Orthorhombic K8SbP5 from first principles

K8SbP5 was derived from K4As3 (Cmcm; itself made from K4P3 by substitution) by replacing As by Sb, then replacing 83.3% of the Sb by P in an ordered pattern.

How was it computed?
Structure relaxed by PBE in the program VASP. Relaxed separately: the machine-learned potential PET-MAD-S 1.6.

Computing times, on virtual CPUs of a shared server
Method | k-points | One run
PBE (VASP) | 7×7×2 | 3.1 min on 6 CPUs
r2SCAN+D3(BJ) (VASP) | 7×7×2 | 11 min on 8 CPUs
PET-MAD-S 1.6 | n/a | under 1 s on 1 CPU
One run is the wall time to compute the 14-atom cell from scratch, at fixed geometry with those k-points, plus any analysis of its bands, orbitals and charges, which differs between methods.

The density of states is a broadened average over interpolated bands, and can be 20% or more from the value at the Fermi level itself. The formation energy's elemental references include orthorhombic P.

What does the calculation predict?
Property | PBE | PET-MAD-S 1.6
Formation energy (eV/atom) | −0.377 | −0.515
Volume per atom (Å³) | 32.55 | 31.43
Bulk modulus (GPa) | n/a | 20
Density of states within 0.4 eV of E_F (states/eV per atom) | 0.25 | n/a

It has no band gap in PBE, and the states at the Fermi level are mainly P p.

What is known of its stability?
At 0 K, PET-MAD-S 1.6 finds no imaginary vibration in a supercell of 56 atoms. Its PBE energy of mixing from K4Sb3 and K4P3 in the Cmcm structure is +24 meV/atom.

Where are the atoms?
The crystal is orthorhombic, Amm2 (No. 38), with a = 15.361 Å, b = 5.045 Å, c = 11.762 Å. Its sites are K 4c (0.3465, 0, 0.8014), 4c (0.1363, 0, 0.1970), 2b (1/2, 0, 0.5205), 2a (0, 0, 0.4839), 4c (0.2478, 0, 0.4975); P 4c (0.1216, 0, 0.8884), 4c (0.3611, 0, 0.1065), 2a (0, 0, 0.7922); Sb 2b (1/2, 0, 0.2215).